Relaxed structures: VPd3

In VPd3, one V atom in 8 was replaced by Y, Rh or La. All runs used one cell of 32 atoms, in which the atoms and the lattice relaxed.

VPd3 (Pm-3m), spin-polarized, relaxed in SOGGA (VASP):
{"group": "Pm-3m", "cell": {"a": 3.823}, "sites": [["Pd", "3c", 0, 0.5, 0.5], ["V", "1a", 0, 0, 0]]}

Y substituting for V in VPd3 (Pm-3m), 1 in 8, spin-polarized, relaxed in r2SCAN (our DFT code):
{"group": "Pm-3m", "cell": {"a": 7.812}, "sites": [["Pd", "12i", 0, 0.2573, 0.2573], ["Pd", "12j", 0.2511, 0.2511, 0.5], ["V", "1b", 0.5, 0.5, 0.5], ["V", "3c", 0, 0.5, 0.5], ["V", "3d", 0, 0, 0.5], ["Y", "1a", 0, 0, 0]]}

Y substituting for V in VPd3 (Pm-3m), 1 in 8, spin-polarized, relaxed in PBEsol (our DFT code):
{"group": "Pm-3m", "cell": {"a": 7.729}, "sites": [["Pd", "12i", 0, 0.2579, 0.2579], ["Pd", "12j", 0.2518, 0.2518, 0.5], ["V", "1b", 0.5, 0.5, 0.5], ["V", "3c", 0, 0.5, 0.5], ["V", "3d", 0, 0, 0.5], ["Y", "1a", 0, 0, 0]]}

Y substituting for V in VPd3 (Pm-3m), 1 in 8, spin-polarized, relaxed in SOGGA (VASP):
{"group": "Pm-3m", "cell": {"a": 7.7}, "sites": [["Pd", "12i", 0, 0.2578, 0.2578], ["Pd", "12j", 0.2519, 0.2519, 0.5], ["V", "1b", 0.5, 0.5, 0.5], ["V", "3c", 0, 0.5, 0.5], ["V", "3d", 0, 0, 0.5], ["Y", "1a", 0, 0, 0]]}

Y substituting for V in VPd3 (Pm-3m), 1 in 8, spin-polarized, relaxed in r2SCAN+rVV10 (our DFT code):
{"group": "Pm-3m", "cell": {"a": 7.777}, "sites": [["Pd", "12i", 0, 0.2572, 0.2572], ["Pd", "12j", 0.251, 0.251, 0.5], ["V", "1b", 0.5, 0.5, 0.5], ["V", "3c", 0, 0.5, 0.5], ["V", "3d", 0, 0, 0.5], ["Y", "1a", 0, 0, 0]]}

Y substituting for V in VPd3 (Pm-3m), 1 in 8, spin-polarized, relaxed in HSE06 (our DFT code):
{"group": "Pm-3m", "cell": {"a": 7.854}, "sites": [["Pd", "12i", 0, 0.2562, 0.2562], ["Pd", "12j", 0.252, 0.252, 0.5], ["V", "1b", 0.5, 0.5, 0.5], ["V", "3c", 0, 0.5, 0.5], ["V", "3d", 0, 0, 0.5], ["Y", "1a", 0, 0, 0]]}

Rh substituting for V in VPd3 (Pm-3m), 1 in 8, spin-polarized, relaxed in r2SCAN (our DFT code):
{"group": "Pm-3m", "cell": {"a": 7.764}, "sites": [["Pd", "12i", 0, 0.2519, 0.2519], ["Pd", "12j", 0.25, 0.25, 0.5], ["Rh", "1a", 0, 0, 0], ["V", "1b", 0.5, 0.5, 0.5], ["V", "3c", 0, 0.5, 0.5], ["V", "3d", 0, 0, 0.5]]}

Rh substituting for V in VPd3 (Pm-3m), 1 in 8, spin-polarized, relaxed in PBEsol (our DFT code):
{"group": "Pm-3m", "cell": {"a": 7.677}, "sites": [["Pd", "12i", 0, 0.2531, 0.2531], ["Pd", "12j", 0.2508, 0.2508, 0.5], ["Rh", "1a", 0, 0, 0], ["V", "1b", 0.5, 0.5, 0.5], ["V", "3c", 0, 0.5, 0.5], ["V", "3d", 0, 0, 0.5]]}

Rh substituting for V in VPd3 (Pm-3m), 1 in 8, spin-polarized, relaxed in SOGGA (VASP):
{"group": "Pm-3m", "cell": {"a": 7.648}, "sites": [["Pd", "12i", 0, 0.253, 0.253], ["Pd", "12j", 0.2508, 0.2508, 0.5], ["Rh", "1a", 0, 0, 0], ["V", "1b", 0.5, 0.5, 0.5], ["V", "3c", 0, 0.5, 0.5], ["V", "3d", 0, 0, 0.5]]}

Rh substituting for V in VPd3 (Pm-3m), 1 in 8, spin-polarized, relaxed in r2SCAN+rVV10 (our DFT code):
{"group": "Pm-3m", "cell": {"a": 7.728}, "sites": [["Pd", "12i", 0, 0.2519, 0.2519], ["Pd", "12j", 0.2499, 0.2499, 0.5], ["Rh", "1a", 0, 0, 0], ["V", "1b", 0.5, 0.5, 0.5], ["V", "3c", 0, 0.5, 0.5], ["V", "3d", 0, 0, 0.5]]}

La substituting for V in VPd3 (Pm-3m), 1 in 8, spin-polarized, relaxed in r2SCAN (our DFT code) (doubtful):
{"group": "Pm-3m", "cell": {"a": 7.841}, "sites": [["La", "1a", 0, 0, 0], ["Pd", "12i", 0, 0.2601, 0.2601], ["Pd", "12j", 0.252, 0.252, 0.5], ["V", "1b", 0.5, 0.5, 0.5], ["V", "3c", 0, 0.5, 0.5], ["V", "3d", 0, 0, 0.5]]}

La substituting for V in VPd3 (Pm-3m), 1 in 8, spin-polarized, relaxed in PBEsol (our DFT code):
{"group": "Pm-3m", "cell": {"a": 7.757}, "sites": [["La", "1a", 0, 0, 0], ["Pd", "12i", 0, 0.2604, 0.2604], ["Pd", "12j", 0.2527, 0.2527, 0.5], ["V", "1b", 0.5, 0.5, 0.5], ["V", "3c", 0, 0.5, 0.5], ["V", "3d", 0, 0, 0.5]]}

La substituting for V in VPd3 (Pm-3m), 1 in 8, spin-polarized, relaxed in SOGGA (VASP):
{"group": "Pm-3m", "cell": {"a": 7.726}, "sites": [["La", "1a", 0, 0, 0], ["Pd", "12i", 0, 0.2601, 0.2601], ["Pd", "12j", 0.2527, 0.2527, 0.5], ["V", "1b", 0.5, 0.5, 0.5], ["V", "3c", 0, 0.5, 0.5], ["V", "3d", 0, 0, 0.5]]}

La substituting for V in VPd3 (Pm-3m), 1 in 8, spin-polarized, relaxed in r2SCAN+rVV10 (our DFT code):
{"group": "Pm-3m", "cell": {"a": 7.804}, "sites": [["La", "1a", 0, 0, 0], ["Pd", "12i", 0, 0.2599, 0.2599], ["Pd", "12j", 0.2519, 0.2519, 0.5], ["V", "1b", 0.5, 0.5, 0.5], ["V", "3c", 0, 0.5, 0.5], ["V", "3d", 0, 0, 0.5]]}

La substituting for V in VPd3 (Pm-3m), 1 in 8, spin-polarized, relaxed in HSE06 (our DFT code) (doubtful):
{"group": "Pm-3m", "cell": {"a": 7.893}, "sites": [["La", "1a", 0, 0, 0], ["Pd", "12i", 0, 0.2591, 0.2591], ["Pd", "12j", 0.2529, 0.2529, 0.5], ["V", "1b", 0.5, 0.5, 0.5], ["V", "3c", 0, 0.5, 0.5], ["V", "3d", 0, 0, 0.5]]}
